MoNb3C2N2 (P4/mmm)

MoNb3C2N2 was built from TiNb3C2N2 (P4/mmm; itself made from NbN by substitution) by replacing Ti by Mo.

How was it computed?
We optimised the atoms and lattice with plane-wave r2SCAN in our DFT code, keeping the symmetry. For comparison we relaxed it with the hybrid HSE06 (our DFT code), PBEsol (our DFT code) and the machine-learned potential PET-OMat-S.

Computing times, on virtual CPUs of a shared AMD EPYC server
Method | k-points | One run
r2SCAN (our DFT code) | 8×8×8 | 40 s on 1 CPU
r2SCAN (VASP) | 8×8×8 | not given
PBEsol (our DFT code) | 8×8×8 | 31 s on 1 CPU
r2SCAN+SOC (our DFT code) | 8×8×8 | 73 s on 1 CPU
r2SCAN-L (VASP) | 8×8×8 | not given
HSE06 (our DFT code) | 7×7×7 | 58 s on 4 CPUs
PET-OMat-S | n/a | under 1 s on 1 CPU
One run is the wall time to compute the 8-atom cell from scratch, at fixed geometry with those k-points, plus any analysis of its bands, orbitals and charges, which differs between methods.

A machine-learned potential finds that this structure, once disturbed, distorts and gains at least 40 meV per atom. The formation energy's elemental references include diamond-cubic C. HSE06 tends to make a metal's bands too wide and its moments too large, so a GGA is often nearer to measurement. The density of states is a broadened average over interpolated bands, and can be 20% or more from the value at the Fermi level itself.

What does the calculation predict?
Property | Method and value
Formation energy (eV/atom) | r2SCAN gives −0.704, HSE06 gives −0.633, PBEsol gives −0.717, PET-OMat-S gives −0.550
Volume per atom (Å³) | r2SCAN gives 10.78, HSE06 gives 10.56, PBEsol gives 10.55, PET-OMat-S gives 11.00
Bulk modulus (GPa) | PBEsol gives 337, PET-OMat-S gives 301
Density of states at E_F (states/eV per atom) | r2SCAN gives 0.43, HSE06 gives 0.42, PBEsol gives 0.42
Shear modulus (GPa) | PBEsol gives 175, PET-OMat-S gives 127
Debye temperature from elasticity (K) | PBEsol gives 690, PET-OMat-S gives 595

It has no band gap in r2SCAN, and the states at the Fermi level are mainly Nb d and Mo d. It has none in HSE06 either.

What is known of its stability?
At 0 K, PBEsol finds it unstable, with imaginary vibration at the zone centre (down to 149i cm⁻¹).

Where are the atoms?
Tetragonal, P4/mmm (No. 123), with a = 4.403 Å, c = 4.446 Å
C 2e (0, 1/2, 1/2)
N 1a (0, 0, 0), 1c (1/2, 1/2, 0)
Mo 1d (1/2, 1/2, 1/2)
Nb 2f (0, 1/2, 0), 1b (0, 0, 1/2)